Relaxed structures from a DFT study of Ru on Li's site in LiNbO3 (R3c)

They can include metastable forms and reference structures, such as a clean host or a free molecule. Learned potentials proposed many of the starting structures, and made any amorphous part.

A periodic cell (Li15Nb16O48Ru, charge +7), relaxed in HSE06:
80
Lattice="-5.1376 -8.8986 0 -10.2753 0 0 -5.1376 -2.9662 -9.2559" pbc="T T T"
Li -12.714 -7.419 -9.238
Ru -5.109 -2.979 -9.08
Nb -17.768 -10.26 -8.579
Nb -13.023 -10.278 -8.551
Nb -15.432 -6.187 -8.59
Nb -10.271 -5.92 -8.515
O -9.382 -10.74 -7.779
O -14.885 -4.288 -7.78
O -6.572 -2.771 -7.758
O -12.203 -8.894 -7.673
O -9.219 -7.216 -7.661
O -11.909 -6.199 -7.655
O -6.733 -6.098 -7.661
O -9.679 -4.379 -7.656
O -11.875 -2.772 -7.677
O -14.523 -10.564 -7.604
O -17.283 -8.823 -7.613
O -14.412 -7.303 -7.613
Li -7.735 -4.501 -7.055
Li -10.316 -8.775 -7.029
Li -12.7 -4.46 -6.962
Li -15.407 -8.898 -6.759
Nb -12.872 -7.374 -6.2
Nb -7.728 -7.448 -6.204
Nb -10.237 -2.959 -6.198
Nb -5.151 -2.953 -6.038
O -16.015 -10.351 -5.321
O -10.976 -10.337 -5.279
O -13.858 -8.691 -5.328
O -8.74 -8.72 -5.344
O -16.373 -7.652 -5.314
O -11.199 -7.628 -5.317
O -13.468 -5.863 -5.336
O -8.349 -5.883 -5.309
O -11.303 -4.288 -5.337
O -6.107 -4.321 -5.278
O -8.637 -3.206 -5.318
O -13.764 -3.122 -5.294
Li -12.954 -10.379 -4.771
Li -17.936 -10.303 -4.797
Li -15.37 -6.004 -4.8
Li -10.287 -5.926 -4.804
Nb -10.418 -8.807 -3.959
Nb -7.717 -4.616 -3.96
Nb -15.41 -8.886 -3.894
Nb -12.697 -4.382 -3.947
O -6.773 -9.139 -3.012
O -14.792 -7.357 -3.002
O -9.662 -7.373 -2.997
O -11.829 -5.735 -3.005
O -9.331 -4.68 -2.988
O -4.17 -4.587 -3.011
O -7.025 -2.994 -3.014
O -12.159 -2.913 -2.953
O -9.239 -1.304 -3.023
O -4.213 -1.308 -3.014
O -11.939 -9.073 -2.941
O -6.724 -5.806 -2.94
Li -10.219 -2.96 -2.572
Li -7.73 -7.471 -2.516
Li -12.861 -7.363 -2.494
Li -5.135 -2.962 -2.294
Nb -4.969 -5.727 -1.794
Nb -7.621 -1.735 -1.794
Nb -2.824 -1.434 -1.796
Nb -10.244 -5.942 -1.7
O -13.858 -8.889 -0.65
O -8.252 -8.841 -0.706
O -11.303 -7.254 -0.727
O -13.808 -6.214 -0.686
O -8.617 -6.168 -0.711
O -10.918 -4.401 -0.71
O -5.742 -4.45 -0.709
O -8.771 -2.719 -0.692
O -3.566 -2.749 -0.724
O -6.114 -1.719 -0.715
O -5.919 -7.57 -0.596
O -11.048 -1.341 -0.61
Li -2.657 -4.372 -0.023
Li -5.191 -0.101 -0.01

A periodic cell (Li15Nb16O48Ru, charge +6, net moment 1 μB), relaxed in HSE06:
80
Lattice="-5.1376 -8.8986 0 -10.2753 0 0 -5.1376 -2.9662 -9.2559" pbc="T T T"
Ru -5.16 -2.964 -9.089
Nb -17.8 -10.302 -8.582
Nb -13.006 -10.258 -8.586
Nb -15.394 -6.13 -8.525
Nb -10.276 -5.93 -8.514
O -9.391 -10.739 -7.765
O -6.573 -2.771 -7.783
O -12.203 -8.885 -7.673
O -9.237 -7.224 -7.654
O -11.921 -6.192 -7.666
O -6.741 -6.118 -7.671
O -9.674 -4.388 -7.659
O -14.805 -4.342 -7.75
O -11.856 -2.779 -7.669
O -14.495 -10.581 -7.621
O -17.323 -8.854 -7.616
O -14.414 -7.315 -7.596
Li -12.802 -4.448 -7.052
Li -10.3 -8.842 -7.024
Li -7.745 -4.5 -7.037
Li -15.415 -8.916 -6.773
Nb -12.857 -7.382 -6.192
Nb -7.73 -7.447 -6.204
Nb -10.241 -2.975 -6.199
Nb -5.127 -2.977 -6.064
O -16.01 -10.352 -5.339
O -10.949 -10.349 -5.312
O -13.846 -8.701 -5.33
O -8.732 -8.726 -5.334
O -16.368 -7.656 -5.332
O -11.188 -7.622 -5.318
O -13.462 -5.873 -5.33
O -8.342 -5.887 -5.312
O -11.281 -4.289 -5.306
O -6.103 -4.323 -5.287
O -8.625 -3.21 -5.337
O -13.746 -3.128 -5.293
Li -17.928 -10.307 -4.797
Li -12.925 -10.392 -4.75
Li -15.366 -6.01 -4.75
Li -10.265 -5.926 -4.744
Nb -10.41 -8.804 -3.957
Nb -7.712 -4.591 -3.953
Nb -15.41 -8.888 -3.896
Nb -12.716 -4.385 -3.941
O -11.948 -9.074 -2.967
O -6.783 -9.138 -3.025
O -9.672 -7.38 -3
O -14.791 -7.35 -3.034
O -11.834 -5.737 -2.99
O -9.337 -4.695 -3.005
O -4.172 -4.611 -3.019
O -7.058 -2.965 -3.015
O -9.263 -1.308 -3.023
O -4.23 -1.326 -3.017
O -6.727 -5.79 -2.948
O -12.166 -2.916 -2.948
Li -7.739 -7.456 -2.499
Li -12.867 -7.377 -2.453
Li -10.217 -2.978 -2.506
Li -5.167 -2.977 -2.31
Nb -4.969 -5.758 -1.759
Nb -7.652 -1.698 -1.762
Nb -2.842 -1.43 -1.805
Nb -10.282 -5.912 -1.674
O -13.833 -8.845 -0.665
O -8.272 -8.837 -0.727
O -11.305 -7.255 -0.724
O -13.777 -6.166 -0.697
O -8.618 -6.15 -0.724
O -10.89 -4.375 -0.706
O -5.74 -4.434 -0.719
O -8.768 -2.753 -0.714
O -3.56 -2.743 -0.715
O -6.126 -1.708 -0.713
O -5.904 -7.457 -0.622
O -11.045 -1.341 -0.608
Li -7.589 -4.434 -0.019
Li -2.624 -4.365 -0.008
Li -5.167 -0.096 -0.008

A periodic cell (Li15Nb16O48Ru, charge +5, net moment 2 μB), relaxed in HSE06:
80
Lattice="-5.1376 -8.8986 0 -10.2753 0 0 -5.1376 -2.9662 -9.2559" pbc="T T T"
Li -7.766 -7.367 -9.25
Ru -5.169 -2.942 -9.098
Nb -17.81 -10.34 -8.603
Nb -12.993 -10.285 -8.556
Nb -15.429 -6.093 -8.555
Nb -10.278 -5.931 -8.516
O -9.391 -10.73 -7.776
O -14.815 -4.317 -7.763
O -6.646 -2.808 -7.764
O -12.207 -8.884 -7.669
O -9.246 -7.226 -7.656
O -11.918 -6.182 -7.662
O -6.759 -6.137 -7.667
O -9.667 -4.39 -7.665
O -11.846 -2.793 -7.672
O -14.507 -10.567 -7.619
O -17.362 -8.876 -7.632
O -14.422 -7.262 -7.61
Li -10.287 -8.859 -7.022
Li -12.815 -4.454 -7.042
Li -7.736 -4.485 -7.019
Li -15.432 -8.896 -6.794
Nb -12.854 -7.383 -6.198
Nb -7.736 -7.433 -6.199
Nb -10.249 -2.969 -6.203
Nb -5.136 -2.984 -6.085
O -16.365 -7.659 -5.351
O -16.025 -10.356 -5.34
O -10.945 -10.351 -5.316
O -13.851 -8.704 -5.346
O -8.737 -8.731 -5.343
O -11.195 -7.624 -5.319
O -13.465 -5.875 -5.331
O -8.331 -5.887 -5.305
O -11.28 -4.296 -5.317
O -6.108 -4.322 -5.292
O -8.632 -3.208 -5.342
O -13.759 -3.139 -5.306
Li -15.377 -6.009 -4.76
Li -12.919 -10.391 -4.692
Li -17.946 -10.31 -4.741
Li -10.253 -5.937 -4.723
Nb -10.381 -8.824 -3.951
Nb -15.406 -8.891 -3.903
Nb -7.707 -4.536 -3.918
Nb -12.712 -4.391 -3.945
O -14.79 -7.343 -3.05
O -11.924 -9.082 -2.984
O -6.777 -9.121 -3.035
O -9.668 -7.365 -3.012
O -11.838 -5.738 -2.991
O -9.34 -4.688 -3.001
O -4.18 -4.595 -3.022
O -12.162 -2.917 -2.971
O -7.087 -2.937 -3.019
O -9.26 -1.312 -3.048
O -4.173 -1.302 -3.009
O -6.724 -5.776 -2.948
Li -7.742 -7.444 -2.506
Li -12.871 -7.403 -2.424
Li -10.229 -2.954 -2.435
Li -5.173 -2.925 -2.321
Nb -4.969 -5.753 -1.763
Nb -10.265 -5.922 -1.665
Nb -7.691 -1.636 -1.689
Nb -2.774 -1.425 -1.749
O -13.726 -8.902 -0.689
O -8.296 -8.824 -0.733
O -11.292 -7.263 -0.734
O -13.767 -6.162 -0.719
O -8.621 -6.165 -0.718
O -10.896 -4.379 -0.709
O -5.74 -4.435 -0.712
O -8.728 -2.801 -0.712
O -3.55 -2.746 -0.714
O -6.111 -1.71 -0.719
O -11.045 -1.416 -0.652
O -5.896 -7.466 -0.634
Li -7.612 -4.432 -0.022
Li -5.158 -0.096 -0.022

A periodic cell (Li15Nb16O48Ru, charge +7), relaxed in DD-RSH-CAM:
80
Lattice="-5.1376 -8.8986 0 -10.2753 0 0 -5.1376 -2.9662 -9.2559" pbc="T T T"
Ru -5.131 -2.966 -9.1
Nb -17.776 -10.255 -8.569
Nb -13.046 -10.269 -8.56
Nb -15.41 -6.169 -8.564
Nb -10.273 -5.93 -8.513
O -9.382 -10.757 -7.79
O -14.892 -4.288 -7.785
O -6.542 -2.75 -7.782
O -12.231 -8.91 -7.666
O -9.221 -7.2 -7.652
O -11.901 -6.216 -7.658
O -6.72 -6.126 -7.669
O -9.703 -4.389 -7.653
O -11.871 -2.748 -7.673
O -14.519 -10.577 -7.603
O -17.31 -8.829 -7.605
O -14.408 -7.285 -7.6
Li -10.319 -8.818 -7.032
Li -12.754 -4.45 -7.04
Li -7.755 -4.521 -7.039
Li -15.409 -8.899 -6.76
Nb -12.864 -7.374 -6.193
Nb -7.729 -7.449 -6.195
Nb -10.237 -2.966 -6.195
Nb -5.138 -2.963 -6.049
O -15.992 -10.358 -5.319
O -10.944 -10.342 -5.297
O -13.862 -8.671 -5.32
O -8.746 -8.704 -5.333
O -16.387 -7.67 -5.314
O -11.214 -7.636 -5.303
O -13.445 -5.867 -5.332
O -8.325 -5.887 -5.307
O -11.285 -4.272 -5.309
O -6.109 -4.301 -5.285
O -8.637 -3.221 -5.334
O -13.765 -3.14 -5.294
Li -12.936 -10.379 -4.795
Li -17.932 -10.302 -4.788
Li -15.37 -6.009 -4.792
Li -10.273 -5.932 -4.774
Nb -10.416 -8.804 -3.958
Nb -7.716 -4.613 -3.961
Nb -12.691 -4.37 -3.959
Nb -15.41 -8.895 -3.891
O -11.934 -9.095 -2.95
O -6.766 -9.148 -3.005
O -14.81 -7.363 -3.002
O -9.693 -7.376 -2.999
O -6.704 -5.782 -2.951
O -11.818 -5.708 -2.995
O -9.312 -4.707 -2.995
O -4.151 -4.598 -3.013
O -7.042 -2.997 -3.019
O -12.184 -2.909 -2.957
O -9.246 -1.291 -3.006
O -4.216 -1.294 -3.011
Li -7.74 -7.453 -2.504
Li -12.855 -7.361 -2.498
Li -10.224 -2.975 -2.502
Li -5.137 -2.964 -2.311
Nb -4.952 -5.724 -1.804
Nb -7.621 -1.743 -1.804
Nb -2.839 -1.424 -1.801
Nb -10.27 -5.929 -1.696
O -8.248 -8.842 -0.705
O -11.317 -7.228 -0.723
O -13.807 -6.229 -0.699
O -8.633 -6.187 -0.715
O -5.713 -4.456 -0.714
O -10.875 -4.381 -0.717
O -8.769 -2.716 -0.701
O -3.567 -2.723 -0.72
O -6.135 -1.734 -0.717
O -13.873 -8.893 -0.609
O -5.91 -7.571 -0.597
O -11.036 -1.335 -0.597
Li -7.579 -4.432 -0.017
Li -2.646 -4.351 -0.024
Li -5.186 -0.112 -0.027

A periodic cell (Li15Nb16O48Ru, charge +6, net moment 1 μB), relaxed in DD-RSH-CAM:
80
Lattice="-5.1376 -8.8986 0 -10.2753 0 0 -5.1376 -2.9662 -9.2559" pbc="T T T"
Ru -15.296 -2.986 -8.945
Nb -17.772 -10.295 -8.617
Nb -13.004 -10.311 -8.561
Nb -15.408 -6.179 -8.571
Nb -10.278 -5.933 -8.522
O -9.385 -10.67 -7.761
O -14.782 -4.35 -7.752
O -12.208 -8.927 -7.682
O -9.229 -7.194 -7.655
O -11.908 -6.223 -7.667
O -6.725 -6.126 -7.688
O -9.705 -4.394 -7.655
O -6.564 -2.806 -7.75
O -11.854 -2.746 -7.667
O -14.494 -10.603 -7.607
O -17.351 -8.851 -7.625
O -14.406 -7.307 -7.602
Li -12.776 -4.455 -7.064
Li -10.305 -8.821 -7.019
Li -7.755 -4.511 -7.031
Li -15.423 -8.917 -6.77
Nb -12.866 -7.387 -6.2
Nb -7.73 -7.445 -6.207
Nb -10.244 -2.966 -6.198
Nb -5.166 -2.961 -6.032
O -15.998 -10.352 -5.336
O -10.959 -10.346 -5.279
O -13.857 -8.686 -5.323
O -8.744 -8.701 -5.339
O -16.381 -7.669 -5.342
O -11.209 -7.643 -5.316
O -13.446 -5.884 -5.334
O -8.306 -5.878 -5.311
O -11.293 -4.274 -5.315
O -6.111 -4.306 -5.261
O -8.648 -3.213 -5.327
O -13.775 -3.137 -5.304
Li -17.935 -10.297 -4.821
Li -15.37 -6.016 -4.766
Li -10.258 -5.926 -4.761
Li -12.946 -10.386 -4.738
Nb -12.703 -4.379 -3.957
Nb -15.419 -8.883 -3.893
Nb -10.415 -8.809 -3.949
Nb -7.708 -4.57 -3.934
O -11.939 -9.084 -2.967
O -6.781 -9.127 -3.032
O -9.684 -7.376 -3.008
O -14.82 -7.342 -3.026
O -11.831 -5.714 -2.996
O -9.333 -4.717 -3.002
O -4.162 -4.587 -3.041
O -7.118 -2.951 -2.993
O -12.179 -2.908 -2.97
O -9.289 -1.285 -3.008
O -4.216 -1.294 -3.01
O -6.716 -5.761 -2.949
Li -12.87 -7.385 -2.461
Li -7.758 -7.432 -2.53
Li -10.217 -3.001 -2.533
Li -5.195 -2.946 -2.322
Nb -4.938 -5.727 -1.795
Nb -2.813 -1.426 -1.806
Nb -10.257 -5.933 -1.686
Nb -7.684 -1.656 -1.722
O -8.22 -8.84 -0.722
O -11.289 -7.253 -0.735
O -13.781 -6.164 -0.724
O -8.638 -6.197 -0.707
O -10.886 -4.407 -0.713
O -5.709 -4.437 -0.726
O -8.801 -2.753 -0.722
O -3.569 -2.71 -0.722
O -6.152 -1.728 -0.705
O -13.714 -8.893 -0.623
O -5.912 -7.399 -0.614
O -11.118 -1.438 -0.613
Li -7.57 -4.455 -0.042
Li -2.637 -4.344 -0.015
Li -5.171 -0.118 -0.015

A periodic cell (Li15Nb16O48Ru, charge +5, net moment 2 μB), relaxed in DD-RSH-CAM:
80
Lattice="-5.1376 -8.8986 0 -10.2753 0 0 -5.1376 -2.9662 -9.2559" pbc="T T T"
Li -7.788 -7.362 -9.252
Ru -5.106 -3.063 -9.009
Nb -17.84 -10.335 -8.596
Nb -13.007 -10.306 -8.55
Nb -15.459 -6.142 -8.602
Nb -10.276 -5.931 -8.522
O -9.402 -10.705 -7.771
O -14.805 -4.355 -7.764
O -6.61 -2.812 -7.767
O -12.217 -8.906 -7.689
O -9.243 -7.202 -7.652
O -11.899 -6.206 -7.663
O -6.75 -6.168 -7.671
O -9.696 -4.389 -7.662
O -11.852 -2.763 -7.665
O -14.506 -10.586 -7.605
O -17.394 -8.88 -7.633
O -14.415 -7.239 -7.619
Li -12.794 -4.459 -7.056
Li -10.294 -8.846 -7.014
Li -7.741 -4.495 -7.032
Li -15.441 -8.892 -6.79
Nb -12.856 -7.382 -6.204
Nb -7.736 -7.434 -6.2
Nb -10.252 -2.963 -6.199
Nb -5.142 -2.946 -6.065
O -16.379 -7.675 -5.357
O -16.01 -10.357 -5.332
O -10.936 -10.344 -5.282
O -13.86 -8.684 -5.349
O -8.741 -8.708 -5.335
O -11.215 -7.655 -5.312
O -13.443 -5.876 -5.34
O -8.307 -5.884 -5.306
O -11.285 -4.28 -5.317
O -6.113 -4.286 -5.294
O -8.651 -3.212 -5.334
O -13.768 -3.138 -5.309
Li -15.377 -6.007 -4.79
Li -12.928 -10.382 -4.683
Li -17.943 -10.29 -4.746
Li -10.247 -5.942 -4.737
Nb -12.698 -4.381 -3.955
Nb -15.403 -8.882 -3.901
Nb -10.371 -8.837 -3.929
Nb -7.709 -4.528 -3.92
O -14.804 -7.328 -3.055
O -11.907 -9.095 -2.973
O -6.749 -9.103 -3.022
O -9.685 -7.355 -3.011
O -6.714 -5.754 -2.959
O -11.836 -5.717 -2.998
O -9.326 -4.705 -2.997
O -4.161 -4.575 -3.038
O -12.172 -2.912 -2.982
O -7.105 -2.937 -3.016
O -9.253 -1.282 -3.039
O -4.133 -1.253 -2.981
Li -7.767 -7.427 -2.542
Li -12.869 -7.408 -2.435
Li -10.231 -2.945 -2.444
Li -5.164 -2.886 -2.329
Nb -4.951 -5.721 -1.809
Nb -10.269 -5.947 -1.675
Nb -7.699 -1.644 -1.681
Nb -2.71 -1.423 -1.711
O -8.249 -8.811 -0.721
O -11.316 -7.244 -0.732
O -13.8 -6.179 -0.737
O -8.646 -6.192 -0.705
O -10.906 -4.408 -0.722
O -5.71 -4.434 -0.723
O -8.73 -2.817 -0.727
O -3.55 -2.713 -0.706
O -6.127 -1.726 -0.717
O -13.714 -8.941 -0.645
O -5.92 -7.432 -0.641
O -11.101 -1.494 -0.647
Li -7.593 -4.443 -0.036
Li -5.171 -0.103 -0.035
